TaMoRu3Co3 (P4mm)

This crystal was built from TaNbRu3Co3 (P4mm; itself made from TaRu3 by substitution) by replacing Nb by Ti, then replacing Ti by Mo.

How was it computed?
Structure relaxed by r2SCAN in the program VASP. Also run on that structure: LDA (GPAW). Relaxed separately: PBEsol (VASP) and the machine-learned potential MACE-MPA-0.

Computing times, on virtual CPUs of a shared Intel Xeon server
Method | k-points | One run
r2SCAN (VASP) | 10×10×5 | not given
r2SCAN (GPAW) | 10×10×5 | 3.2 min on 8 CPUs
PBEsol (VASP) | 10×10×5 | not given
LDA (GPAW) | 10×10×5 | 4.8 min on 2 CPUs
SCAN (VASP) | 10×10×5 | not given
MACE-MPA-0 | n/a | under 1 s on 1 CPU
One run is the wall time to compute the 8-atom cell from scratch, at fixed geometry with those k-points, plus any analysis of its bands, orbitals and charges, which differs between methods.

The properties listed below are for a state with no moment on Co. The density of states is a broadened average over interpolated bands, and can be 20% or more from the value at the Fermi level itself.

What does the calculation predict?
Method | Formation energy (eV/atom) | Volume per atom (Å³) | Bulk modulus (GPa) | Density of states at E_F (states/eV per atom)
r2SCAN | −0.002 | 12.95 | n/a | 0.78
PBEsol | −0.107 | 12.75 | n/a | 0.88
MACE-MPA-0 | −0.064 | 13.37 | 250 | n/a
LDA | n/a | n/a | n/a | 0.91

It has no band gap in r2SCAN, and the states at the Fermi level are mainly Co d and Ru d.

What is known of its stability?
At 0 K, MACE-MPA-0 finds no imaginary vibration in a supercell of 32 atoms.

Where are the atoms?
The crystal is tetragonal (P4mm). Its primitive cell in POSCAR format:
TaMoRu3Co3
1.0
-3.7355 0 0
0 -3.7355 0
0 0 7.4267
Co Mo Ru Ta
3 1 3 1
Direct
0 0 0.7394
0.5 0 0.5013
0 0.5 0.5013
0.5 0.5 0.257
0 0 0.2667
0.5 0 0.9988
0 0.5 0.9988
0.5 0.5 0.7367